Computed properties of CuCoRhF6 (P312)

This crystal was derived from AgCoRhF6 (P312) by replacing Ag by Cu.

r2SCAN: meta-GGA DFT (VASP), gave the structure
PBEsol: plane-wave DFT (GPAW), relaxed for itself
AM05+U: plane-wave DFT (VASP; U = 4 eV on Co d, U = 4 eV on Cu d), relaxed for itself

Computing times, on virtual CPUs of a shared AMD EPYC server
Method | k-points | One run
r2SCAN (VASP) | 6×6×5 | not given
PBEsol (GPAW) | 6×6×5 | 3 min on 2 CPUs
AM05+U (VASP) | 6×6×5 | not given
rSCAN (GPAW) | 6×6×5 | 3.7 min on 6 CPUs
r2SCANh (VASP) | 3×3×3 | not given
HSE06 (Quantum ESPRESSO) | 3×3×3 | not given
One run is the wall time to compute the 9-atom cell from scratch, at fixed geometry with those k-points, plus any analysis of its bands, orbitals and charges, which differs between methods.

Optical values are for the mean permittivity over polarisations, from direct transitions, broadened by 0.1 eV or more, and lack excitons, local fields and phonons. They have a k-mesh of their own, which can leave them a few per cent off. The onset of absorption is not the band gap. In tests on known crystals, it was typically 23% too low in PBEsol and 8% too low in r2SCAN. Where d or f shells are partly filled, semilocal DFT can put their empty levels several eV too low, or make an insulator a metal, and the spectrum is then far off. They have a k-mesh of their own (8×8×8), which can leave them a few per cent off. The spins were started parallel, and another order may lie lower. A review of the runs doubts the band gap, formation energy, reflectance at 589 nm and volume per atom from r2SCAN (VASP), as the run may have ended in a false, metastable or unconverged electronic or spin state.

The crystal is trigonal (P312). Its primitive cell in extended XYZ format, in Å:
9
Lattice="5.2443 0 0 -2.6221 4.5417 0 0 0 4.458" pbc="T T T"
F 1.777 0.02 3.305
F 4.338 1.529 3.305
F 1.751 2.992 3.305
F 3.494 2.992 1.153
F 3.467 0.02 1.153
F 0.906 1.529 1.153
Co 0 3.028 2.229
Rh 2.622 1.514 2.229
Cu 0 0 0

Property | r2SCAN | PBEsol | AM05+U
Band gap (eV) | 0.00 | 0.23 | 0.94
Formation energy (eV/atom) | −1.752 | −1.360 | n/a
Spin moment per atom (μB) | 0.33 | 0.33 | 0.33
Volume per atom (Å³) | 11.80 | 11.90 | 12.09
Onset of strong absorption (10 per μm), in eV | n/a | 0.76 | n/a
Reflectance at 589 nm (%) | 19.8 | 22.6 | n/a

It has no band gap in r2SCAN. TASK in the program GPAW has no result, as it didn't converge within the allowed steps. PBEsol+DMFT in the program w2dynamics has no result, as its Monte Carlo chains stayed in different states.

At 0 K, the machine-learned potential PET-OMat-S finds no imaginary vibration in a supercell of 72 atoms.